Relaxed structures: CoMnO3

In CoMnO3, every Co atom was replaced by Ni, Ge or Sn. Each began in the structure of CoMnO3, and the atoms and the lattice relaxed within its symmetry.

GeMnO3 (R-3), spin-polarized, not the ground state, relaxed in PBEsol (VASP):
{"group": "R-3", "cell": {"a": 5.038, "c": 14.243}, "sites": [["Ge", "6c", 0, 0, 0.3431], ["Mn", "6c", 0, 0, 0.1336], ["O", "18f", 0.0141, 0.3811, 0.9248]]}

SnMnO3 (R-3), held on the lattice of CoMnO3, spin-polarized, relaxed in PBEsol (VASP):
{"group": "R-3", "cell": {"a": 4.813, "c": 13.651}, "sites": [["Mn", "6c", 0, 0, 0.1611], ["O", "18f", 0.0183, 0.4315, 0.4105], ["Sn", "6c", 0, 0, 0.3925]]}
